Tetragonal Sr2Mn3In4Pb from first principles

The starting structure is that of Sr2Mg3In5 (P-4m2), with Mg replaced by Mn, and the In on one of its sites replaced by Pb.

Method
VASP relaxed the atoms and the lattice in PBE, with PBE PAW potentials (Mn_pv, Sr_sv, In_d, Pb_d), a 520 eV cutoff, Gaussian smearing of 0.1 eV and 6×6×2 k-points along the computed cell's own vectors. The spins are collinear and spin–orbit coupling is left out, so no moment has an orbital part. An atom's moment is the part within a sphere round it, so the atoms' moments needn't add up to the cell's. In a test, such moments on V to Ni lay typically 0.2 to 0.4 μB from measured ordered moments. In a test, a search of spin orders like the one below ended with antiparallel spins for three in four known antiferromagnets, and with parallel ones for seven in eight ferromagnets.

Computing times, on virtual CPUs of a shared Intel Xeon server
Method | k-points | Work | Runs | Total CPU time
PBE (VASP) | 6×6×2 | 1 cell of 10 atoms, relaxed | 10 | 6.3 h
A total includes any relaxation, mostly from another method's geometry, and further runs for band edges, spin states, other properties or references, whose cells and meshes can differ.

The PBE formation energy is against the pure elements, each relaxed by the same method, and has no fitted corrections. In a test on known compounds, such values lay typically 0.05 eV per atom from measured enthalpies, and over 0.18 in one case of ten.

Results
Property | Method and value
Net spin moment of the 10-atom cell | PBE gives 4.10 μB
Formation energy | PBE gives 0.045 eV/atom
Volume | PBE gives 26.75 Å³ per atom

In PBE the state given has antiparallel spins that don't cancel, and no gap or one of under 0.1 eV. Its spins started with sizes of 4 μB on Mn. The crystal was first relaxed from a start with parallel spins, and two other patterns of signs were then tried at that geometry. The lower lay 46 meV per atom of Mn below the first state, so it was relaxed in its turn and is the one given. The first had parallel spins, with a net moment of 11.54 μB for this cell. An order that wasn't tried may lie lower. The relaxation kept the symmetry of the atoms and their starting spins. Any distortions of under 0.02 Å were then averaged out.

As the formation energy is positive, the crystal is unstable against its elements in this method.

Structure
The crystal is tetragonal, P-4m2 (No. 115), with a = 4.608 Å, c = 12.600 Å. These and the sites are of the conventional cell, and the computed one has 10 atoms.

Element | Site | Position | Spin moment in PBE (μB)
Mn | 1d | 0, 0, 1/2 | −3.74
Mn | 1a | 0, 0, 0 | 3.95
Mn | 1c | 1/2, 1/2, 1/2 | 3.76
Sr | 2g | 0, 1/2, 0.2716 | 0.00
In | 2g | 1/2, 0, 0.1502 | −0.05
In | 2g | 1/2, 0, 0.3791 | 0.01
Pb | 1b | 1/2, 1/2, 0 | −0.01